Relaxed structures: HfZrTiN3

The amount of Sc in HfZrTiN3 was varied, by putting it in place of one Zr atom in cells of 54 and 24 atoms. In each cell the atoms and the lattice relaxed.

HfZrTiN3 (P3m1), relaxed in r2SCAN+D3(BJ)-ATM:
{"group": "P3m1", "cell": {"a": 3.152, "c": 7.678}, "sites": [["Hf", "1b", "1/3", "2/3", 0.0084], ["N", "1a", 0, 0, 0.8405], ["N", "1b", "1/3", "2/3", 0.4839], ["N", "1c", "2/3", "1/3", 0.1744], ["Ti", "1a", 0, 0, 0.3352], ["Zr", "1c", "2/3", "1/3", 0.6576]]}

Sc substituting for Zr in HfZrTiN3 (P3m1), 11.1% Sc, relaxed in r2SCAN:
{"group": "R3m", "cell": {"a": 9.47, "c": 23.054}, "sites": [["Hf", "9b", 0.1108, 0.2215, 0.8917], ["Hf", "9b", 0.1108, 0.5554, 0.225], ["Hf", "9b", 0.1109, 0.2219, 0.2247], ["N", "3a", 0, 0, 0.2801], ["N", "3a", 0, 0, 0.6136], ["N", "3a", 0, 0, 0.9472], ["N", "9b", 0.1096, 0.2193, 0.0514], ["N", "9b", 0.1109, 0.5555, 0.3835], ["N", "9b", 0.111, 0.2219, 0.3836], ["N", "9b", 0.2203, 0.1102, 0.1685], ["N", "9b", 0.2221, 0.4443, 0.169], ["N", "9b", 0.2222, 0.4444, 0.5023], ["N", "18c", 0.0005, 0.3335, 0.9469], ["Sc", "3a", 0, 0, 0.1085], ["Ti", "9b", 0.2203, 0.1102, 0.0007], ["Ti", "9b", 0.2207, 0.1103, 0.3338], ["Ti", "9b", 0.2221, 0.111, 0.6674], ["Zr", "3a", 0, 0, 0.4415], ["Zr", "3a", 0, 0, 0.7749], ["Zr", "18c", 0, 0.3331, 0.1079]]}

Sc substituting for Zr in HfZrTiN3 (P3m1), 11.1% Sc, relaxed in PBEsol:
{"group": "R3m", "cell": {"a": 9.404, "c": 22.904}, "sites": [["Hf", "9b", 0.1108, 0.5554, 0.225], ["Hf", "9b", 0.1109, 0.2217, 0.8917], ["Hf", "9b", 0.1109, 0.2218, 0.2247], ["N", "3a", 0, 0, 0.2807], ["N", "3a", 0, 0, 0.6142], ["N", "3a", 0, 0, 0.9477], ["N", "9b", 0.1097, 0.2194, 0.0512], ["N", "9b", 0.111, 0.5555, 0.3835], ["N", "9b", 0.111, 0.222, 0.3835], ["N", "9b", 0.2203, 0.1102, 0.168], ["N", "9b", 0.2222, 0.1111, 0.8352], ["N", "9b", 0.2222, 0.4444, 0.1686], ["N", "18c", 0.0004, 0.3334, 0.9476], ["Sc", "3a", 0, 0, 0.1086], ["Ti", "9b", 0.2207, 0.1104, 0.0006], ["Ti", "9b", 0.2211, 0.1106, 0.3335], ["Ti", "9b", 0.2221, 0.4442, 0.3338], ["Zr", "3a", 0, 0, 0.4416], ["Zr", "3a", 0, 0, 0.775], ["Zr", "18c", 0, 0.3329, 0.1081]]}

Sc substituting for Zr in HfZrTiN3 (P3m1), 11.1% Sc, relaxed in r2SCAN+D3(BJ)-ATM:
{"group": "R3m", "cell": {"a": 9.448, "c": 23.005}, "sites": [["Hf", "9b", 0.1108, 0.2216, 0.8917], ["Hf", "9b", 0.1108, 0.5554, 0.225], ["Hf", "9b", 0.1109, 0.2218, 0.2247], ["N", "3a", 0, 0, 0.2802], ["N", "3a", 0, 0, 0.6137], ["N", "3a", 0, 0, 0.9472], ["N", "9b", 0.1096, 0.2192, 0.0514], ["N", "9b", 0.111, 0.5555, 0.3835], ["N", "9b", 0.111, 0.222, 0.3835], ["N", "9b", 0.2203, 0.1101, 0.1684], ["N", "9b", 0.2222, 0.4443, 0.169], ["N", "9b", 0.2222, 0.4444, 0.5023], ["N", "18c", 0.0005, 0.3334, 0.947], ["Sc", "3a", 0, 0, 0.1085], ["Ti", "9b", 0.2205, 0.1102, 0.0007], ["Ti", "9b", 0.2208, 0.1104, 0.3337], ["Ti", "9b", 0.2222, 0.4444, 0.3341], ["Zr", "3a", 0, 0, 0.4415], ["Zr", "3a", 0, 0, 0.7749], ["Zr", "18c", 0.0001, 0.3331, 0.108]]}

Sc substituting for Zr in HfZrTiN3 (P3m1), 25% Sc, relaxed in r2SCAN:
{"group": "P3m1", "cell": {"a": 6.313, "c": 7.661}, "sites": [["Hf", "1b", "1/3", "2/3", 0.0105], ["Hf", "3d", 0.3331, 0.1665, 0.0077], ["N", "1a", 0, 0, 0.1736], ["N", "1b", "1/3", "2/3", 0.4841], ["N", "1c", "2/3", "1/3", 0.8403], ["N", "3d", 0.166, 0.332, 0.8384], ["N", "3d", 0.3289, 0.1644, 0.4876], ["N", "3d", 0.5, 0, 0.1741], ["Sc", "1a", 0, 0, 0.6586], ["Ti", "1c", "2/3", "1/3", 0.3319], ["Ti", "3d", 0.1653, 0.3307, 0.3362], ["Zr", "3d", 0.5006, 0.0012, 0.6563]]}

Sc substituting for Zr in HfZrTiN3 (P3m1), 25% Sc, relaxed in PBEsol:
{"group": "P3m1", "cell": {"a": 6.269, "c": 7.611}, "sites": [["Hf", "1b", "1/3", "2/3", 0.0102], ["Hf", "3d", 0.333, 0.1665, 0.0076], ["N", "1a", 0, 0, 0.1756], ["N", "1b", "1/3", "2/3", 0.4837], ["N", "1c", "2/3", "1/3", 0.8389], ["N", "3d", 0.1659, 0.3318, 0.8373], ["N", "3d", 0.3294, 0.1647, 0.487], ["N", "3d", 0.5001, 0.0001, 0.176], ["Sc", "1a", 0, 0, 0.6587], ["Ti", "1c", "2/3", "1/3", 0.3318], ["Ti", "3d", 0.1657, 0.3314, 0.3356], ["Zr", "3d", 0.5003, 0.0007, 0.657]]}

Sc substituting for Zr in HfZrTiN3 (P3m1), 25% Sc, relaxed in r2SCAN+D3(BJ)-ATM:
{"group": "P3m1", "cell": {"a": 6.299, "c": 7.644}, "sites": [["Hf", "1b", "1/3", "2/3", 0.0104], ["Hf", "3d", 0.3331, 0.1665, 0.0077], ["N", "1a", 0, 0, 0.1739], ["N", "1b", "1/3", "2/3", 0.484], ["N", "1c", "2/3", "1/3", 0.8402], ["N", "3d", 0, 0.5, 0.1744], ["N", "3d", 0.166, 0.332, 0.8383], ["N", "3d", 0.3288, 0.1644, 0.4875], ["Sc", "1a", 0, 0, 0.6587], ["Ti", "1c", "2/3", "1/3", 0.3321], ["Ti", "3d", 0.1652, 0.3305, 0.3361], ["Zr", "3d", 0.5006, 0.0012, 0.6563]]}
